Relaxed structures: ZrTiSe3Te

One point defect at a time was put into ZrTiSe3Te: Te-on-Ti antisite (next to 6 Se); Se vacancy (site 3 of 6); Te-on-Se antisite (site 4 of 6). The perfect cell has 24 atoms. Its lattice was held, and the atoms relaxed.

ZrTiSe3Te (Pm), relaxed in r2SCAN+D3(BJ):
{"group": "Pm", "cell": {"a": 6.442, "b": 3.716, "c": 12.537, "beta": 90.08}, "sites": [["Se", "1a", 0.3214, 0, 0.6295], ["Se", "1a", 0.6782, 0, 0.3826], ["Se", "1a", 0.681, 0, 0.8642], ["Se", "1b", 0.152, 0.5, 0.8707], ["Se", "1b", 0.1553, 0.5, 0.3865], ["Se", "1b", 0.8462, 0.5, 0.625], ["Te", "1a", 0.3261, 0, 0.1332], ["Te", "1b", 0.8418, 0.5, 0.1302], ["Ti", "1a", 0.9992, 0, 0.9855], ["Ti", "1a", 0.9996, 0, 0.5052], ["Zr", "1b", 0.4993, 0.5, 0.9809], ["Zr", "1b", 0.5, 0.5, 0.5065]]}

ZrTiSe3Te (Pm), relaxed in rVV10:
{"group": "Pm", "cell": {"a": 6.515, "b": 3.751, "c": 12.591, "beta": 90.14}, "sites": [["Se", "1a", 0.3222, 0, 0.6316], ["Se", "1a", 0.6779, 0, 0.3805], ["Se", "1a", 0.68, 0, 0.8617], ["Se", "1b", 0.152, 0.5, 0.8685], ["Se", "1b", 0.1559, 0.5, 0.3845], ["Se", "1b", 0.8465, 0.5, 0.6271], ["Te", "1a", 0.326, 0, 0.136], ["Te", "1b", 0.8413, 0.5, 0.1328], ["Ti", "1a", 0.0001, 0, 0.985], ["Ti", "1a", 0.9986, 0, 0.5049], ["Zr", "1b", 0.4995, 0.5, 0.5069], ["Zr", "1b", 0.5001, 0.5, 0.9807]]}

A neutral Te-on-Ti antisite (next to 6 Se) in ZrTiSe3Te (Pm), 24-atom cell, relaxed in r2SCAN+D3(BJ):
24
Lattice="0 -7.4317 0 6.442 -3.7159 0.0079 -0.0325 3.7159 12.5367" pbc="T T T"
Ti 6.418 -7.432 0.182
Zr 3.222 -5.569 0.24
Zr 3.222 -1.863 0.24
Ti 0.021 0 0.177
Se 5.46 -9.285 1.623
Se 5.46 -5.579 1.623
Se 2.052 -7.432 1.707
Se 2.061 -3.716 1.707
Se 1.045 -5.446 4.63
Se 4.205 -3.716 4.568
Se 1.045 -1.986 4.63
Se 4.351 -7.432 4.667
Te 6.424 -3.716 6.113
Ti 6.403 -7.432 6.244
Zr 3.203 -5.581 6.229
Zr 3.203 -1.851 6.229
Se 5.384 -5.667 7.758
Se 2.065 -3.716 7.769
Se 5.384 -1.764 7.758
Se 2.161 0 7.821
Te 4.329 -3.716 10.87
Te 0.998 -1.869 10.907
Te 4.305 0 10.868
Te 0.998 1.869 10.907

A neutral Te-on-Ti antisite (next to 6 Se) in ZrTiSe3Te (Pm), 24-atom cell, relaxed in rVV10:
24
Lattice="0 -7.5027 0 6.515 -3.7514 0.0047 -0.0392 3.7514 12.5913" pbc="T T T"
Ti 6.482 -7.503 0.187
Zr 3.262 -5.621 0.235
Zr 3.262 -1.882 0.235
Ti 0.034 0 0.185
Se 5.517 -9.373 1.654
Se 2.08 -7.503 1.737
Se 5.517 -5.633 1.654
Se 2.089 -3.751 1.729
Se 4.195 -3.751 4.546
Se 1.096 -5.473 4.605
Se 1.096 -2.03 4.605
Se 4.415 -7.503 4.687
Te 6.493 -3.751 6.012
Ti 6.4 -7.503 6.292
Zr 3.225 -5.63 6.308
Zr 3.225 -1.872 6.308
Se 5.457 -5.725 7.816
Se 5.457 -1.778 7.816
Se 2.113 -3.751 7.861
Se 2.166 0 7.887
Te 4.376 -3.751 10.881
Te 1.002 -1.888 10.929
Te 4.342 0 10.877
Te 1.002 1.888 10.929

A neutral Se vacancy (site 3 of 6) in ZrTiSe3Te (Pm), 24-atom cell, relaxed in r2SCAN+D3(BJ):
23
Lattice="0 -7.4317 0 6.442 -3.7159 0.0079 -0.0325 3.7159 12.5367" pbc="T T T"
Ti 0.069 -7.282 0.068
Ti 0.069 -3.865 0.068
Zr 3.144 -5.574 0.2
Zr 3.208 -1.858 0.234
Se 5.47 -9.29 1.626
Se 2.008 -7.422 1.705
Se 2.008 -3.726 1.705
Se 4.361 -7.422 4.662
Se 0.978 -5.574 4.73
Se 4.361 -3.725 4.662
Se 0.967 -1.858 4.717
Zr 3.21 -5.574 6.219
Ti -0.016 -3.726 6.227
Zr 3.196 -1.858 6.187
Ti -0.016 0.01 6.227
Se 5.418 -5.574 7.737
Se 5.411 -1.858 7.72
Se 2.058 -3.712 7.767
Se 2.058 -0.004 7.767
Te 1.062 -1.858 10.795
Te 4.33 -3.695 10.91
Te 4.33 -0.021 10.91
Te 0.956 1.858 10.95

A neutral Se vacancy (site 3 of 6) in ZrTiSe3Te (Pm), 24-atom cell, relaxed in rVV10:
23
Lattice="0 -7.5027 0 6.515 -3.7514 0.0047 -0.0392 3.7514 12.5913" pbc="T T T"
Ti 0.078 -7.338 0.075
Ti 0.078 -3.916 0.075
Zr 3.16 -5.627 0.2
Zr 3.249 -1.876 0.248
Se 5.53 -9.378 1.665
Se 2.03 -7.496 1.743
Se 2.03 -3.758 1.743
Se 4.407 -7.49 4.65
Se 0.988 -5.627 4.725
Se 4.407 -3.764 4.65
Se 0.974 -1.876 4.708
Zr 3.255 -5.627 6.243
Zr 3.219 -1.876 6.197
Ti -0.019 -3.772 6.253
Ti -0.019 0.02 6.253
Se 5.472 -5.627 7.791
Se 2.081 -3.745 7.82
Se 5.466 -1.876 7.77
Se 2.081 -0.006 7.82
Te 1.065 -1.876 10.811
Te 4.373 -3.727 10.94
Te 4.373 -0.024 10.94
Te 0.963 1.876 10.984

A neutral Te-on-Se antisite (site 4 of 6) in ZrTiSe3Te (Pm), 24-atom cell, relaxed in r2SCAN+D3(BJ):
24
Lattice="0 -7.4317 0 6.442 -3.7159 0.0079 -0.0325 3.7159 12.5367" pbc="T T T"
Zr 3.218 -5.571 0.215
Ti 0 -3.716 0.151
Ti 6.439 -3.716 0.151
Zr 3.218 -1.861 0.215
Se 5.464 -9.294 1.592
Se 5.464 -5.57 1.592
Se 2.046 -7.432 1.674
Se 2.053 -3.716 1.687
Te 4.359 -7.432 4.44
Se 0.99 -5.582 4.742
Se 4.363 -3.716 4.706
Se 0.99 -1.85 4.742
Ti 6.42 -3.716 6.226
Zr 3.182 -5.552 6.277
Ti 0.009 -3.716 6.263
Zr 3.182 -1.88 6.277
Se 5.426 -5.583 7.73
Se 5.426 -1.848 7.73
Se 2.052 -3.716 7.82
Se 2.057 0 7.791
Te 4.318 -3.716 10.849
Te 4.315 0 10.843
Te 0.996 -1.856 10.875
Te 0.996 1.856 10.875

A neutral Te-on-Se antisite (site 4 of 6) in ZrTiSe3Te (Pm), 24-atom cell, relaxed in rVV10:
24
Lattice="0 -7.5027 0 6.515 -3.7514 0.0047 -0.0392 3.7514 12.5913" pbc="T T T"
Zr 3.252 -5.624 0.216
Ti 0 -3.751 0.159
Ti 6.512 -3.751 0.155
Zr 3.252 -1.879 0.216
Se 5.522 -9.383 1.622
Se 5.522 -5.622 1.622
Se 2.071 -7.503 1.708
Se 2.079 -3.751 1.723
Te 4.432 -7.503 4.44
Se 1.003 -5.643 4.732
Se 4.388 -3.751 4.689
Se 1.003 -1.859 4.732
Ti 0.03 0 6.212
Ti 6.479 -7.503 6.334
Zr 3.215 -5.589 6.298
Zr 3.215 -1.913 6.298
Se 5.476 -5.643 7.784
Se 5.476 -1.86 7.784
Se 2.058 0 7.839
Se 2.089 -3.751 7.884
Te 4.358 -3.751 10.867
Te 1.001 -1.873 10.898
Te 4.355 0 10.86
Te 1.001 1.873 10.898
